Computed properties of HfZr3Se7S (C2)

HfZr3Se7S was built from HfZr3O8 (C222; itself made from ZrO2 by substitution) by replacing O by S, then replacing 87.5% of the S by Se in an ordered pattern.

The geometry is from r2SCAN (VASP, 450 eV cutoff) under symmetry constraints. Single-point runs followed with the hybrid HSE06 (VASP). Values from LDA (GPAW) follow a separate relaxation.

Computing times, on virtual CPUs of a shared server
Method | k-points | One run
r2SCAN (VASP) | 4×4×4 | not given
LDA (GPAW) | 4×4×4 | 4.7 min on 4 CPUs
revTPSS (VASP) | 4×4×4 | not given
HSE06 (VASP) | 2×2×2 | not given
One run is the wall time to compute the 12-atom cell from scratch, at fixed geometry with those k-points, plus any analysis of its bands, orbitals and charges, which differs between methods.

The formation energy's elemental references include the S8 molecule.

Property | r2SCAN | HSE06 | LDA
Band gap (eV) | 0.51 | 0.88 | 0.00
Formation energy (eV/atom) | −1.466 | n/a | −1.260
Volume per atom (Å³) | 26.42 | n/a | 24.19
Harmonic-mean electron mass (m_e) | 0.227 | n/a | n/a

In r2SCAN the gap is nearly direct; the valence edge is mainly Se p; the conduction edge is mainly Zr d.

At 0 K, the machine-learned potential PET-OMAD-S finds no imaginary vibration in a supercell of 48 atoms. Its r2SCAN energy of mixing from HfZr3S8 and HfZr3Se8 in the C222 structure is −3 meV/atom.

The crystal is monoclinic (C2). Its primitive cell in extended XYZ format, in Å:
12
Lattice="5.7779 -0.0245 3.6987 -5.7779 -0.0245 3.6987 0 -7.4177 0.0491" pbc="T T T"
Se 3.076 -0.024 3.699
Se -0.245 -5.955 5.258
Se 0.239 -5.261 1.55
Se -2.564 -3.733 3.723
Se 2.74 -3.733 3.723
Se -0.245 -1.512 2.189
Se 0.239 -2.206 5.896
S -3.315 -0.024 3.699
Zr -2.881 -5.65 5.512
Zr 0.075 -3.733 3.723
Zr -2.881 -1.816 1.934
Hf 5.76 -0.024 3.699

Hf has 1 S at 2.48 and 5 Se at 2.64 to 2.68 Å.